Relaxed structures: LiW31

A second Li atom was put on W sites at different distances from the first, in Li-doped W. All runs used one cell of 32 atoms, in which the atoms and the lattice relaxed.

LiW31 (Fm-3m), relaxed in r2SCAN:
{"group": "Fm-3m", "cell": {"a": 12.648}, "sites": [["Li", "4a", 0, 0, 0], ["W", "4b", 0, 0, 0.5], ["W", "8c", 0.25, 0.25, 0.25], ["W", "24d", 0, 0.25, 0.25], ["W", "24e", 0, 0, 0.2474], ["W", "32f", 0.1245, 0.1245, 0.3755], ["W", "32f", 0.1254, 0.1254, 0.1254]]}

LiW31 (Fm-3m), relaxed in PBEsol:
{"group": "Fm-3m", "cell": {"a": 12.59}, "sites": [["Li", "4a", 0, 0, 0], ["W", "4b", 0, 0, 0.5], ["W", "8c", 0.25, 0.25, 0.25], ["W", "24d", 0, 0.25, 0.25], ["W", "24e", 0, 0, 0.2475], ["W", "32f", 0.1245, 0.1245, 0.3755], ["W", "32f", 0.1254, 0.1254, 0.1254]]}

LiW15 (R-3m), close pair, relaxed in r2SCAN:
{"group": "R-3m", "cell": {"a": 8.943, "c": 21.807}, "sites": [["Li", "6c", 0, 0, 0.0603], ["W", "6c", 0, 0, 0.1876], ["W", "6c", 0, 0, 0.3125], ["W", "6c", 0, 0, 0.4381], ["W", "18h", 0.0006, 0.5003, 0.3134], ["W", "18h", 0.0011, 0.5005, 0.563], ["W", "18h", 0.0019, 0.501, 0.0631], ["W", "18h", 0.004, 0.502, 0.8118]]}

LiW15 (R-3m), close pair, relaxed in PBEsol:
{"group": "R-3m", "cell": {"a": 8.903, "c": 21.692}, "sites": [["Li", "6c", 0, 0, 0.0599], ["W", "6c", 0, 0, 0.1876], ["W", "6c", 0, 0, 0.3125], ["W", "6c", 0, 0, 0.4382], ["W", "18h", 0.0005, 0.5003, 0.3134], ["W", "18h", 0.0014, 0.5007, 0.5629], ["W", "18h", 0.002, 0.501, 0.0632], ["W", "18h", 0.0037, 0.5019, 0.8118]]}

LiW15 (Cmmm), middle pair, relaxed in r2SCAN:
{"group": "Cmmm", "cell": {"a": 8.923, "b": 12.642, "c": 4.462}, "sites": [["Li", "2a", 0, 0, 0], ["W", "2b", 0, 0.5, 0], ["W", "4f", 0.25, 0.25, 0.5], ["W", "4h", 0.2452, 0, 0.5], ["W", "4i", 0, 0.2477, 0], ["W", "4j", 0, 0.1259, 0.5], ["W", "4j", 0, 0.3753, 0.5], ["W", "8p", 0.2483, 0.3747, 0]]}

LiW15 (Cmmm), middle pair, relaxed in PBEsol:
{"group": "Cmmm", "cell": {"a": 8.878, "b": 12.584, "c": 4.441}, "sites": [["Li", "2a", 0, 0, 0], ["W", "2b", 0, 0.5, 0], ["W", "4f", 0.25, 0.25, 0.5], ["W", "4h", 0.2452, 0, 0.5], ["W", "4i", 0, 0.2479, 0], ["W", "4j", 0, 0.1258, 0.5], ["W", "4j", 0, 0.3754, 0.5], ["W", "8p", 0.2483, 0.3748, 0]]}

LiW15 (R-3m), far pair, relaxed in r2SCAN:
{"group": "R-3m", "cell": {"a": 8.928, "c": 21.865}, "sites": [["Li", "6c", 0, 0, 0.3122], ["W", "6c", 0, 0, 0.0627], ["W", "6c", 0, 0, 0.1867], ["W", "6c", 0, 0, 0.4382], ["W", "18h", 0.0006, 0.5003, 0.6876], ["W", "18h", 0.0008, 0.5004, 0.8123], ["W", "18h", 0.0041, 0.5021, 0.0618], ["W", "18h", 0.0047, 0.5024, 0.4369]]}

LiW15 (R-3m), far pair, relaxed in PBEsol:
{"group": "R-3m", "cell": {"a": 8.887, "c": 21.748}, "sites": [["Li", "6c", 0, 0, 0.3123], ["W", "6c", 0, 0, 0.0628], ["W", "6c", 0, 0, 0.1868], ["W", "6c", 0, 0, 0.4382], ["W", "18h", 0.0006, 0.5003, 0.6875], ["W", "18h", 0.0008, 0.5004, 0.8123], ["W", "18h", 0.0039, 0.5019, 0.0617], ["W", "18h", 0.0048, 0.5024, 0.4369]]}
